Relaxed structures: In3GaAl2Sb6

In In3GaAl2Sb6, one Al atom in 4 was replaced by Si, Zn or Tl. All runs used one cell of 24 atoms, in which the atoms and the lattice relaxed.

In3GaAl2Sb6 (P2), relaxed in r2SCAN:
{"group": "P2", "cell": {"a": 6.352, "b": 6.378, "c": 10.018, "beta": 108.47}, "sites": [["Al", "2e", 0.3335, 0, 0.667], ["Ga", "1a", 0, 0, 0], ["In", "1c", 0.5, 0.5001, 0], ["In", "2e", 0.1664, 0.5, 0.3328], ["Sb", "1b", 0, 0.2336, 0.5], ["Sb", "1d", 0.5, 0.7663, 0.5], ["Sb", "2e", 0.1662, 0.7673, 0.8339], ["Sb", "2e", 0.3324, 0.2327, 0.1661]]}

In3GaAl2Sb6 (P2), relaxed in PBEsol:
{"group": "P2", "cell": {"a": 6.328, "b": 6.346, "c": 9.968, "beta": 108.49}, "sites": [["Al", "2e", 0.3335, 0, 0.667], ["Ga", "1a", 0, 0.0001, 0], ["In", "1c", 0.5, 0.5001, 0], ["In", "2e", 0.1663, 0.5, 0.3327], ["Sb", "1b", 0, 0.234, 0.5], ["Sb", "1d", 0.5, 0.7658, 0.5], ["Sb", "2e", 0.166, 0.7671, 0.834], ["Sb", "2e", 0.3321, 0.2329, 0.166]]}

In3GaAl2Sb6 (started in P2), relaxed in HSE06:
{"group": "C222", "cell": {"a": 6.343, "b": 19.023, "c": 6.366}, "sites": [["Al", "4h", 0, 0.3334, 0.5], ["Ga", "2d", 0, 0, 0.5], ["In", "2b", 0, 0.5, 0], ["In", "4g", 0, 0.1665, 0], ["Sb", "4k", 0.25, 0.25, 0.7338], ["Sb", "8l", 0.2496, 0.0832, 0.2667]]}

Si substituting for Al in In3GaAl2Sb6 (P2), 1 in 4, relaxed in r2SCAN:
24
Lattice="6.3708 -0.0038 6.4052 -6.3722 0.0016 6.4066 3.1898 -9.4937 0.0013" pbc="T T T"
Ga 0.011 -0.025 0.011
Sb 1.599 -7.927 1.475
Sb 1.606 -1.604 1.507
In 0.023 -9.483 3.213
In 6.363 -9.487 3.201
In 3.185 -6.372 3.201
In -0.017 -3.166 3.212
Sb -1.584 -7.889 4.925
Sb 4.782 -7.917 4.921
Sb 1.585 -4.766 4.921
Sb -1.591 -1.577 4.922
Sb 4.777 -1.589 4.897
Ga 3.181 -9.483 6.395
Si 0.003 -6.331 6.396
Al 6.374 -6.335 6.408
Al -3.173 -3.173 6.398
Al 3.172 -3.145 6.424
Sb 1.577 -7.879 7.882
Sb -1.57 -4.786 7.892
Sb 4.781 -4.738 7.885
Sb 1.576 -1.555 7.915
In 3.187 -6.294 9.607
In 0.014 -3.172 9.606
Sb 1.589 -4.747 11.329

Si substituting for Al in In3GaAl2Sb6 (P2), 1 in 4, relaxed in PBEsol:
24
Lattice="6.345 -0.007 6.3714 -6.3463 0.0047 6.3727 3.1816 -9.448 0.0014" pbc="T T T"
Ga 0.016 -0.03 0.012
Sb 1.599 -7.892 1.461
Sb 1.602 -1.601 1.503
In 0.031 -9.433 3.197
In 6.343 -9.442 3.184
In 3.172 -6.345 3.183
In -0.017 -3.151 3.198
Sb 4.765 -7.88 4.893
Sb -1.573 -7.85 4.897
Sb 1.58 -4.746 4.894
Sb -1.583 -1.567 4.896
Sb 4.759 -1.583 4.868
Ga 3.171 -9.435 6.361
Si 0.007 -6.301 6.361
Al 6.35 -6.306 6.375
Al -3.156 -3.159 6.367
Al 3.156 -3.126 6.392
Sb 1.575 -7.84 7.84
Sb 4.763 -4.714 7.843
Sb -1.558 -4.765 7.852
Sb 1.566 -1.541 7.877
In 3.177 -6.262 9.556
In 0.016 -3.157 9.555
Sb 1.585 -4.724 11.268

Si substituting for Al in In3GaAl2Sb6 (P2), 1 in 4, relaxed in HSE06:
24
Lattice="6.3635 -0.0099 6.3709 -6.3674 0.0104 6.3748 3.1978 -9.518 -0.0014" pbc="T T T"
Ga 0.003 -0.017 0.014
Sb 1.6 -7.938 1.476
Sb 1.6 -1.604 1.497
In 0.023 -9.5 3.2
In 3.184 -6.381 3.188
In -0.006 -3.179 3.197
Sb -1.574 -7.899 4.903
Sb 4.789 -7.938 4.884
Sb 1.591 -4.784 4.895
Sb -1.589 -1.582 4.889
Sb 4.775 -1.592 4.86
Al 6.373 -6.355 6.375
Si 0.007 -6.338 6.375
Al -3.179 -3.168 6.371
Al 3.183 -3.162 6.377
Ga 0.001 0.001 6.367
Sb 1.599 -7.9 7.838
Sb 4.783 -4.756 7.844
Sb -1.586 -4.783 7.853
Sb 1.591 -1.574 7.868
In 0.007 -9.503 9.549
In 3.196 -6.315 9.559
In 0.008 -3.175 9.55
Sb 1.59 -4.757 11.259

Zn substituting for Al in In3GaAl2Sb6 (P2), 1 in 4, relaxed in r2SCAN:
24
Lattice="6.3134 -0.0121 6.3718 -6.3124 0.0116 6.3707 3.1742 -9.5237 0.0007" pbc="T T T"
Sb 1.601 -7.934 1.491
Sb 1.568 -1.565 1.477
In 3.169 -6.311 3.19
In 0.031 -3.18 3.203
Sb -1.545 -7.914 4.914
Sb 4.738 -7.943 4.875
Sb 1.567 -4.78 4.906
Sb -1.568 -1.577 4.881
Sb 4.743 -1.59 4.891
Ga 3.172 -9.523 6.397
Al 6.326 -6.361 6.373
Zn 0.013 -6.345 6.38
Al -3.15 -3.165 6.389
Al 3.162 -3.196 6.36
Sb 1.579 -7.925 7.817
Sb -1.553 -4.77 7.822
Sb 4.744 -4.776 7.869
Sb 1.584 -1.602 7.85
In 0.041 -9.508 9.552
In 6.308 -9.519 9.576
In 3.17 -6.403 9.561
In -0.019 -3.181 9.55
Sb 1.593 -4.767 11.237
Ga 3.179 -9.503 12.728

Zn substituting for Al in In3GaAl2Sb6 (P2), 1 in 4, relaxed in PBEsol:
24
Lattice="6.2877 -0.0113 6.3384 -6.2868 0.0106 6.3375 3.16 -9.4716 0.0007" pbc="T T T"
Sb 1.595 -7.893 1.486
Sb 1.562 -1.555 1.472
In 3.155 -6.274 3.172
In 0.032 -3.162 3.185
Sb 4.713 -7.9 4.848
Sb -1.532 -7.865 4.892
Sb 1.552 -4.761 4.883
Sb -1.561 -1.568 4.854
Sb 4.725 -1.579 4.864
Zn 0.013 -6.311 6.347
Al 6.299 -6.326 6.338
Al 3.146 -3.18 6.324
Ga 3.154 -9.469 6.366
Al -3.136 -3.15 6.357
Sb 1.566 -7.875 7.775
Sb -1.541 -4.753 7.78
Sb 4.723 -4.748 7.832
Sb 1.574 -1.593 7.811
In 0.041 -9.454 9.503
In 6.28 -9.467 9.524
In 3.158 -6.371 9.511
In -0.021 -3.166 9.5
Sb 1.588 -4.742 11.175
Ga 3.167 -9.45 12.659

Tl substituting for Al in In3GaAl2Sb6 (P2), 1 in 4, relaxed in r2SCAN:
24
Lattice="6.3971 -0.0016 6.4144 -6.3957 0.0014 6.4129 3.2005 -9.5699 0.0005" pbc="T T T"
Sb 1.595 -7.966 1.501
Sb 1.57 -1.544 1.475
In 3.202 -6.393 3.208
In -0.003 -3.152 3.177
In 3.194 -0.032 3.234
Sb -1.682 -8.073 4.838
Sb 1.683 -4.687 4.829
Sb 4.798 -7.983 4.921
Sb -1.591 -1.59 4.919
Sb 4.802 -1.591 4.953
Ga 9.558 -9.556 6.418
Tl 0.003 -6.38 6.415
Al 6.399 -6.384 6.414
Al 3.238 -3.202 6.42
Al -3.235 -3.146 6.408
Ga 0.041 -0.04 6.412
Sb 4.81 -4.8 7.921
Sb 1.619 -1.637 7.895
Sb 1.694 -8.089 7.982
Sb -1.689 -4.672 7.99
In 3.199 -6.379 9.621
In 0.005 -3.157 9.649
In 3.205 -0.033 9.594
Sb 1.599 -4.784 11.328

Tl substituting for Al in In3GaAl2Sb6 (P2), 1 in 4, relaxed in PBEsol:
24
Lattice="6.3691 -0.0066 6.3957 -6.3675 0.0058 6.3942 3.1934 -9.5286 0.001" pbc="T T T"
Sb 1.594 -7.932 1.497
Sb 1.566 -1.537 1.471
In 3.193 -6.368 3.201
In 0 -3.137 3.168
In 3.181 -0.037 3.227
Sb -1.665 -8.034 4.824
Sb 1.677 -4.668 4.811
Sb 4.782 -7.952 4.905
Sb -1.582 -1.581 4.901
Sb 4.784 -1.586 4.938
Ga 9.525 -9.517 6.403
Al 6.376 -6.36 6.396
Tl 0.008 -6.348 6.397
Al 3.226 -3.192 6.405
Al -3.218 -3.131 6.39
Ga 0.038 -0.039 6.394
Sb 4.793 -4.784 7.9
Sb 1.609 -1.63 7.871
Sb 1.688 -8.052 7.956
Sb -1.675 -4.653 7.966
In 3.19 -6.355 9.594
In 0.006 -3.141 9.624
In 3.189 -0.037 9.567
Sb 1.597 -4.765 11.29

Tl substituting for Al in In3GaAl2Sb6 (P2), 1 in 4, relaxed in HSE06:
24
Lattice="6.3867 -0.0001 6.4014 -6.3852 0.0001 6.3998 3.1931 -9.5781 0.0004" pbc="T T T"
Sb 1.59 -7.974 1.5
Sb 1.57 -1.548 1.478
In 3.195 -6.398 3.201
In -0.003 -3.159 3.171
In 3.19 -0.03 3.227
Sb -1.675 -8.073 4.827
Sb 1.676 -4.697 4.821
Sb 4.79 -7.988 4.908
Sb -1.592 -1.593 4.905
Sb 4.792 -1.594 4.939
Ga 9.543 -9.564 6.403
Tl 0.001 -6.385 6.401
Al 6.387 -6.388 6.401
Al -3.229 -3.152 6.397
Al 3.23 -3.205 6.405
Ga 0.038 -0.038 6.4
Sb 4.801 -4.802 7.904
Sb 1.617 -1.639 7.882
Sb 1.684 -8.086 7.967
Sb -1.682 -4.685 7.972
In 3.192 -6.38 9.601
In 0.004 -3.163 9.629
In 3.198 -0.031 9.574
Sb 1.596 -4.788 11.306
